Relaxed structures: In3GaTe3Se

A uniaxial stress strained In3GaTe3Se along [010]. Positive strain is tensile. Indices refer to the conventional cell of the ordered crystal (Cm). The atoms and the rest of the lattice relaxed, so that the only stress is the imposed one.

In3GaTe3Se (Cm), relaxed in r2SCAN (VASP):
{"group": "Cm", "cell": {"a": 14.264, "b": 4.307, "c": 7.417, "beta": 100.7}, "sites": [["Ga", "2a", 0.2545, 0.5, 0.2424], ["In", "2a", 0.0022, 0.5, 0.4897], ["In", "2a", 0.2513, 0, 0.7642], ["In", "2a", 0.4877, 0.5, 0.0099], ["Se", "2a", 0.3765, 0, 0.1242], ["Te", "2a", 0.1253, 0.5, 0.88], ["Te", "2a", 0.1275, 0, 0.3675], ["Te", "2a", 0.375, 0.5, 0.6221]]}

In3GaTe3Se (Cm), relaxed in PBEsol (VASP):
{"group": "Cm", "cell": {"a": 14.06, "b": 4.258, "c": 7.323, "beta": 100.38}, "sites": [["Ga", "2a", 0.2571, 0.5, 0.2404], ["In", "2a", 0.0038, 0.5, 0.4897], ["In", "2a", 0.2509, 0, 0.7638], ["In", "2a", 0.4868, 0.5, 0.0095], ["Se", "2a", 0.3727, 0, 0.1289], ["Te", "2a", 0.1242, 0.5, 0.883], ["Te", "2a", 0.1305, 0, 0.3669], ["Te", "2a", 0.374, 0.5, 0.6177]]}

In3GaTe3Se (Cm), -1.5% uniaxial strain along [010], relaxed in r2SCAN (VASP):
{"group": "Cm", "cell": {"a": 14.354, "b": 4.241, "c": 7.451, "beta": 100.89}, "sites": [["Ga", "2a", 0.2545, 0.5, 0.2422], ["In", "2a", 0.002, 0.5, 0.49], ["In", "2a", 0.2515, 0, 0.7639], ["In", "2a", 0.4881, 0.5, 0.0098], ["Se", "2a", 0.3765, 0, 0.1242], ["Te", "2a", 0.1254, 0.5, 0.8796], ["Te", "2a", 0.1272, 0, 0.3681], ["Te", "2a", 0.3747, 0.5, 0.6221]]}

In3GaTe3Se (Cm), -1.5% uniaxial strain along [010], relaxed in PBEsol (VASP):
{"group": "Cm", "cell": {"a": 14.167, "b": 4.194, "c": 7.355, "beta": 100.72}, "sites": [["Ga", "2a", 0.2569, 0.5, 0.2406], ["In", "2a", 0.0035, 0.5, 0.4901], ["In", "2a", 0.2511, 0, 0.7635], ["In", "2a", 0.4872, 0.5, 0.0093], ["Se", "2a", 0.3728, 0, 0.1287], ["Te", "2a", 0.1244, 0.5, 0.8825], ["Te", "2a", 0.1303, 0, 0.3675], ["Te", "2a", 0.3738, 0.5, 0.6177]]}

In3GaTe3Se (Cm), -0.75% uniaxial strain along [010], relaxed in r2SCAN (VASP):
{"group": "Cm", "cell": {"a": 14.309, "b": 4.273, "c": 7.435, "beta": 100.79}, "sites": [["Ga", "2a", 0.2545, 0.5, 0.2423], ["In", "2a", 0.0021, 0.5, 0.4898], ["In", "2a", 0.2514, 0, 0.764], ["In", "2a", 0.4879, 0.5, 0.0099], ["Se", "2a", 0.3765, 0, 0.1242], ["Te", "2a", 0.1253, 0.5, 0.8798], ["Te", "2a", 0.1273, 0, 0.3678], ["Te", "2a", 0.3749, 0.5, 0.6221]]}

In3GaTe3Se (Cm), -0.75% uniaxial strain along [010], relaxed in PBEsol (VASP):
{"group": "Cm", "cell": {"a": 14.114, "b": 4.226, "c": 7.34, "beta": 100.55}, "sites": [["Ga", "2a", 0.257, 0.5, 0.2405], ["In", "2a", 0.0036, 0.5, 0.4899], ["In", "2a", 0.251, 0, 0.7637], ["In", "2a", 0.487, 0.5, 0.0094], ["Se", "2a", 0.3728, 0, 0.1288], ["Te", "2a", 0.1243, 0.5, 0.8827], ["Te", "2a", 0.1304, 0, 0.3672], ["Te", "2a", 0.3739, 0.5, 0.6177]]}

In3GaTe3Se (Cm), +0.75% uniaxial strain along [010], relaxed in r2SCAN (VASP):
{"group": "Cm", "cell": {"a": 14.222, "b": 4.338, "c": 7.401, "beta": 100.62}, "sites": [["Ga", "2a", 0.2544, 0.5, 0.2426], ["In", "2a", 0.0022, 0.5, 0.4895], ["In", "2a", 0.2513, 0, 0.7643], ["In", "2a", 0.4875, 0.5, 0.01], ["Se", "2a", 0.3764, 0, 0.1241], ["Te", "2a", 0.1253, 0.5, 0.8802], ["Te", "2a", 0.1277, 0, 0.3672], ["Te", "2a", 0.3752, 0.5, 0.622]]}

In3GaTe3Se (Cm), +0.75% uniaxial strain along [010], relaxed in PBEsol (VASP):
{"group": "Cm", "cell": {"a": 14.007, "b": 4.29, "c": 7.306, "beta": 100.24}, "sites": [["Ga", "2a", 0.2573, 0.5, 0.2404], ["In", "2a", 0.004, 0.5, 0.4895], ["In", "2a", 0.2508, 0, 0.7639], ["In", "2a", 0.4865, 0.5, 0.0097], ["Se", "2a", 0.3727, 0, 0.1289], ["Te", "2a", 0.124, 0.5, 0.8833], ["Te", "2a", 0.1307, 0, 0.3665], ["Te", "2a", 0.3741, 0.5, 0.6178]]}

In3GaTe3Se (Cm), +1.5% uniaxial strain along [010], relaxed in r2SCAN (VASP):
{"group": "Cm", "cell": {"a": 14.177, "b": 4.37, "c": 7.384, "beta": 100.54}, "sites": [["Ga", "2a", 0.2544, 0.5, 0.2428], ["In", "2a", 0.0023, 0.5, 0.4893], ["In", "2a", 0.2512, 0, 0.7645], ["In", "2a", 0.4873, 0.5, 0.01], ["Se", "2a", 0.3764, 0, 0.1242], ["Te", "2a", 0.1253, 0.5, 0.8804], ["Te", "2a", 0.1278, 0, 0.3669], ["Te", "2a", 0.3753, 0.5, 0.6219]]}

In3GaTe3Se (Cm), +1.5% uniaxial strain along [010], relaxed in PBEsol (VASP):
{"group": "Cm", "cell": {"a": 13.951, "b": 4.322, "c": 7.29, "beta": 100.1}, "sites": [["Ga", "2a", 0.2574, 0.5, 0.2403], ["In", "2a", 0.0041, 0.5, 0.4893], ["In", "2a", 0.2506, 0, 0.764], ["In", "2a", 0.4862, 0.5, 0.0099], ["Se", "2a", 0.3726, 0, 0.129], ["Te", "2a", 0.1239, 0.5, 0.8836], ["Te", "2a", 0.1309, 0, 0.3662], ["Te", "2a", 0.3742, 0.5, 0.6178]]}

In3GaTe3Se (Cm), +1.5% uniaxial strain along [010], other dimensions held, relaxed in r2SCAN (VASP):
{"group": "Cm", "cell": {"a": 14.26, "b": 4.37, "c": 7.416, "beta": 100.69}, "sites": [["Ga", "2a", 0.2541, 0.5, 0.2429], ["In", "2a", 0.0021, 0.5, 0.4895], ["In", "2a", 0.2512, 0, 0.7646], ["In", "2a", 0.4873, 0.5, 0.0102], ["Se", "2a", 0.377, 0, 0.1234], ["Te", "2a", 0.1256, 0.5, 0.8799], ["Te", "2a", 0.1272, 0, 0.3669], ["Te", "2a", 0.3754, 0.5, 0.6226]]}

In3GaTe3Se (Cm), +1.5% uniaxial strain along [010], other dimensions held, relaxed in PBEsol (VASP):
{"group": "Cm", "cell": {"a": 14.059, "b": 4.322, "c": 7.323, "beta": 100.38}, "sites": [["Ga", "2a", 0.2572, 0.5, 0.2405], ["In", "2a", 0.0038, 0.5, 0.4894], ["In", "2a", 0.2507, 0, 0.7641], ["In", "2a", 0.4865, 0.5, 0.0098], ["Se", "2a", 0.3731, 0, 0.1283], ["Te", "2a", 0.1243, 0.5, 0.883], ["Te", "2a", 0.1302, 0, 0.3666], ["Te", "2a", 0.3742, 0.5, 0.6183]]}
